Relaxed structures: Co5Te6

The outermost plane of Te on both faces of a (10-11) film of Co5Te6 was replaced by S or Se. The film has 22 atoms in its cell. They relaxed, at the in-plane lattice that an earlier step gave it.

A (10-11) film of Co5Te6, about 11 Å thick, relaxed in PBEsol:
22
Lattice="6.465 0.0003 0 -3.056 5.6971 0 0 0 22.9076" pbc="T T F"
Te -1.129 3.148 6.649
Co 5.232 0.774 7.32
Te 2.14 3.966 7.299
Co -2.16 5.008 8.069
Te 3.017 0.717 8.246
Co -0.007 3.816 8.817
Te -0.027 1.312 9.289
Co 2.145 2.692 9.676
Te 4.321 3.816 10.175
Co 4.251 1.296 10.513
Te 1.013 4.542 10.986
Te 2.044 1.367 11.922
Co -1.195 4.612 12.394
Te 5.201 2.092 12.732
Co 0.912 3.216 13.231
Te 3.083 4.596 13.619
Co 3.064 2.092 14.091
Te 0.039 5.191 14.662
Co 5.216 0.901 14.839
Te 0.917 1.942 15.609
Co -2.176 5.134 15.588
Te 4.185 2.761 16.258

A (10-11) film of Co5Te6, about 11 Å thick, relaxed in r2SCAN:
22
Lattice="6.465 0.0003 0 -3.056 5.6971 0 0 0 22.9076" pbc="T T F"
Te -1.139 3.21 6.544
Co 5.203 0.83 7.207
Te 2.115 4.013 7.21
Co -2.187 5.02 8.021
Te 3.001 0.744 8.19
Co -0.018 3.869 8.76
Te -0.074 1.336 9.207
Co 2.106 2.687 9.656
Te 4.302 3.824 10.142
Co 4.254 1.31 10.537
Te 1.005 4.542 10.98
Te 2.051 1.366 11.928
Co -1.197 4.598 12.37
Te 5.219 2.085 12.766
Co 0.951 3.221 13.252
Te 3.13 4.572 13.701
Co 3.074 2.039 14.147
Te 0.056 5.164 14.717
Co 5.243 0.888 14.887
Te 0.942 1.896 15.697
Co -2.146 5.078 15.701
Te 4.196 2.698 16.364

A (10-11) film of Co5Te6, about 11 Å thick, with S for the outermost Te, relaxed in PBEsol:
22
Lattice="6.465 0.0003 0 -3.056 5.6971 0 0 0 22.6095" pbc="T T F"
S -1.285 3.427 6.707
Te 2.048 4.567 6.856
Co 5.29 1.382 7.234
Co -2.2 5.012 7.862
Te 3.009 0.967 8.111
Co 0.016 3.721 8.382
Te 0.026 1.294 9.275
Co 2.047 2.612 9.865
Te 4.246 3.82 9.992
Co 4.259 1.323 10.387
Te 0.88 4.591 10.634
Te 2.177 1.318 11.976
Co -1.202 4.585 12.222
Te 5.276 2.088 12.618
Co 1.009 3.296 12.744
Te 3.03 4.615 13.335
Co 3.04 2.187 14.228
Te 0.047 4.941 14.498
Co 5.256 0.896 14.747
Co -2.233 4.526 15.376
Te 1.008 1.342 15.753
S 4.342 2.482 15.903

A (10-11) film of Co5Te6, about 11 Å thick, with S for the outermost Te, relaxed in r2SCAN:
22
Lattice="6.465 0.0003 0 -3.056 5.6971 0 0 0 22.6095" pbc="T T F"
S -1.197 3.37 6.708
Te 2.069 4.41 6.8
Co 5.152 1.252 7.015
Co -2.195 4.96 7.83
Te 2.979 0.862 8.026
Co 0.062 3.946 8.43
Te -0.069 1.342 9.061
Co 2.029 2.604 9.695
Te 4.251 3.833 9.982
Co 4.264 1.336 10.398
Te 0.959 4.571 10.748
Te 2.098 1.337 11.862
Co -1.208 4.572 12.212
Te 5.271 2.076 12.627
Co 1.028 3.304 12.915
Te 3.125 4.566 13.548
Co 2.994 1.962 14.179
Te 0.078 5.047 14.584
Co 5.252 0.949 14.78
Co -2.095 4.656 15.594
Te 0.987 1.498 15.809
S 4.254 2.538 15.901

A (10-11) film of Co5Te6, about 11 Å thick, with Se for the outermost Te, relaxed in PBEsol:
22
Lattice="6.465 0.0003 0 -3.056 5.6971 0 0 0 22.6095" pbc="T T F"
Se -1.15 3.162 6.69
Te 2.123 4.054 7.135
Co 5.244 0.908 7.183
Co -2.147 4.954 7.901
Te 3.022 0.741 8.095
Co -0.009 3.784 8.629
Te 0.002 1.282 9.174
Co 2.146 2.706 9.532
Te 4.326 3.806 10.026
Co 4.254 1.293 10.368
Te 0.997 4.538 10.818
Te 2.06 1.37 11.792
Co -1.197 4.615 12.241
Te 5.196 2.103 12.583
Co 0.91 3.202 13.078
Te 3.055 4.626 13.435
Co 3.066 2.124 13.981
Te 0.034 5.167 14.515
Co 5.204 0.955 14.708
Co -2.187 5 15.426
Te 0.933 1.855 15.475
Se 4.206 2.746 15.92

A (10-11) film of Co5Te6, about 11 Å thick, with Se for the outermost Te, relaxed in r2SCAN:
22
Lattice="6.465 0.0003 0 -3.056 5.6971 0 0 0 22.6095" pbc="T T F"
Se -1.162 3.246 6.595
Co 5.187 0.986 7.047
Te 2.087 4.134 7
Co -2.192 4.965 7.856
Te 2.992 0.775 8.033
Co -0.005 3.877 8.568
Te -0.063 1.322 9.067
Co 2.088 2.677 9.546
Te 4.297 3.815 9.991
Co 4.26 1.313 10.396
Te 0.992 4.546 10.815
Te 2.064 1.363 11.795
Co -1.204 4.596 12.213
Te 5.224 2.093 12.618
Co 0.969 3.231 13.064
Te 3.119 4.586 13.542
Co 3.062 2.031 14.042
Te 0.064 5.133 14.577
Co 5.248 0.943 14.754
Te 0.969 1.774 15.61
Co -2.13 4.922 15.563
Se 4.219 2.663 16.014
